Crystal record: TaNbRu2Co4 (Pmm2)

The starting structure is that of TaCo3 (Pm-3m), with 1/3 of the Co replaced by Ru and 1/2 of the Ta replaced by Nb in one ordered arrangement.

We optimised the atoms and lattice with plane-wave r2SCAN in VASP, keeping the symmetry. We then ran r2SCAN-L (VASP) on the result. For comparison we relaxed it with PBEsol (VASP) and the machine-learned potential MACE-MPA-0.

Computing times, on virtual CPUs of a shared AMD EPYC server
Method | k-points | One run
r2SCAN (VASP) | 11×11×6 | not given
r2SCAN (GPAW) | 11×11×6 | 15 min on 8 CPUs
PBEsol (VASP) | 11×11×6 | not given
r2SCAN-L (VASP) | 11×11×6 | not given
MACE-MPA-0 | n/a | under 1 s on 1 CPU
One run is the wall time to compute the 8-atom cell from scratch, at fixed geometry with those k-points, plus any analysis of its bands, orbitals and charges, which differs between methods.

The properties listed below are for a state with no moment on Co. r2SCAN-L is an orbital-free form of r2SCAN, which takes the density's Laplacian in place of the kinetic energy density. The density of states is a broadened average over interpolated bands, and can be 20% or more from the value at the Fermi level itself.

The crystal is orthorhombic (Pmm2). Its primitive cell in fractional coordinates:
a, b, c = 3.705, 3.705, 7.405 Å; α, β, γ = 90°, 90°, 90°
Co 0.5 0.5 0.9941
Co 0.5 0 0.2411
Co 0 0.5 0.7566
Co 0.5 0 0.7578
Nb 0 0 0.5051
Ru 0 0.5 0.2426
Ru 0.5 0.5 0.509
Ta 0 0 0.9937

At 0 K, MACE-MPA-0 finds no imaginary vibration in a supercell of 32 atoms.

Method | Formation energy (eV/atom) | Volume per atom (Å³) | Bulk modulus (GPa) | Density of states at E_F (states/eV per atom)
r2SCAN | −0.073 | 12.71 | n/a | 0.93
PBEsol | −0.199 | 12.51 | n/a | 1.07
MACE-MPA-0 | −0.171 | 13.14 | 246 | n/a
r2SCAN-L | n/a | n/a | n/a | 1.02

It has no band gap in r2SCAN, and the states at the Fermi level are mainly Co d and Ru d.